Relaxed structures: Ta3W2Pt5

Biaxial strain was applied to Ta3W2Pt5 in the (001) plane. Positive strain is tensile. The atoms and the rest of the lattice relaxed, so that the only stress is the imposed one.

Ta3W2Pt5 (P4/mmm), -0.75% biaxial strain in the (001) plane, relaxed in PBEsol (Quantum ESPRESSO):
{"group": "P4/mmm", "cell": {"a": 2.738, "c": 20.537}, "sites": [["Pt", "1a", 0, 0, 0], ["Pt", "2g", 0, 0, 0.2022], ["Pt", "2g", 0, 0, 0.3985], ["Ta", "1d", 0.5, 0.5, 0.5], ["Ta", "2h", 0.5, 0.5, 0.1003], ["W", "2h", 0.5, 0.5, 0.3003]]}

Ta3W2Pt5 (P4/mmm), -1.5% biaxial strain in the (001) plane, relaxed in PBEsol (Quantum ESPRESSO):
{"group": "P4/mmm", "cell": {"a": 2.717, "c": 20.681}, "sites": [["Pt", "1a", 0, 0, 0], ["Pt", "2g", 0, 0, 0.2021], ["Pt", "2g", 0, 0, 0.3985], ["Ta", "1d", 0.5, 0.5, 0.5], ["Ta", "2h", 0.5, 0.5, 0.1003], ["W", "2h", 0.5, 0.5, 0.3002]]}

Ta3W2Pt5 (P4/mmm), -2.25% biaxial strain in the (001) plane, relaxed in PBEsol (Quantum ESPRESSO):
{"group": "P4/mmm", "cell": {"a": 2.697, "c": 20.827}, "sites": [["Pt", "1a", 0, 0, 0], ["Pt", "2g", 0, 0, 0.202], ["Pt", "2g", 0, 0, 0.3984], ["Ta", "1d", 0.5, 0.5, 0.5], ["Ta", "2h", 0.5, 0.5, 0.1002], ["W", "2h", 0.5, 0.5, 0.3001]]}

Ta3W2Pt5 (P4/mmm), -2.25% biaxial strain in the (001) plane, other dimensions held, relaxed in PBEsol (Quantum ESPRESSO):
{"group": "P4/mmm", "cell": {"a": 2.697, "c": 20.403}, "sites": [["Pt", "1a", 0, 0, 0], ["Pt", "2g", 0, 0, 0.2019], ["Pt", "2g", 0, 0, 0.3986], ["Ta", "1d", 0.5, 0.5, 0.5], ["Ta", "2h", 0.5, 0.5, 0.1003], ["W", "2h", 0.5, 0.5, 0.3002]]}
